Relaxed structures: Tl

The crystal structure of Tl was changed from hcp to bcc or fcc. The composition was held, and the atoms and the lattice relaxed within each structure's symmetry.

Tl (P63/mmc), relaxed in PBEsol (ABINIT):
{"group": "P6_3/mmc", "cell": {"a": 3.493, "c": 5.423}, "sites": [["Tl", "2c", "1/3", "2/3", 0.25]]}

Tl (P63/mmc), relaxed in PBE+D3(BJ) (VASP):
{"group": "P6_3/mmc", "cell": {"a": 3.532, "c": 5.478}, "sites": [["Tl", "2c", "1/3", "2/3", 0.25]]}

Tl (P63/mmc), relaxed in SCAN (GPAW):
{"group": "P6_3/mmc", "cell": {"a": 3.547, "c": 5.428}, "sites": [["Tl", "2c", "1/3", "2/3", 0.25]]}

Tl (Im-3m), relaxed in PBE+D3(BJ) (VASP):
{"group": "Im-3m", "cell": {"a": 3.892}, "sites": [["Tl", "2a", 0, 0, 0]]}

Tl (Im-3m), relaxed in SCAN (GPAW):
{"group": "Im-3m", "cell": {"a": 3.887}, "sites": [["Tl", "2a", 0, 0, 0]]}

Tl (Im-3m), relaxed in LDA (SIESTA):
{"group": "Im-3m", "cell": {"a": 3.813}, "sites": [["Tl", "2a", 0, 0, 0]]}

Tl (Fm-3m), unstable to distortion according to a learned potential, relaxed in PBEsol (ABINIT):
{"group": "Fm-3m", "cell": {"a": 4.841}, "sites": [["Tl", "4a", 0, 0, 0]]}

Tl (Fm-3m), unstable to distortion according to a learned potential, relaxed in PBE+D3(BJ) (VASP):
{"group": "Fm-3m", "cell": {"a": 4.895}, "sites": [["Tl", "4a", 0, 0, 0]]}

Tl (Fm-3m), unstable to distortion according to a learned potential, relaxed in SCAN (GPAW):
{"group": "Fm-3m", "cell": {"a": 4.89}, "sites": [["Tl", "4a", 0, 0, 0]]}

Tl (Fm-3m), unstable to distortion according to a learned potential, relaxed in LDA (SIESTA):
{"group": "Fm-3m", "cell": {"a": 4.797}, "sites": [["Tl", "4a", 0, 0, 0]]}
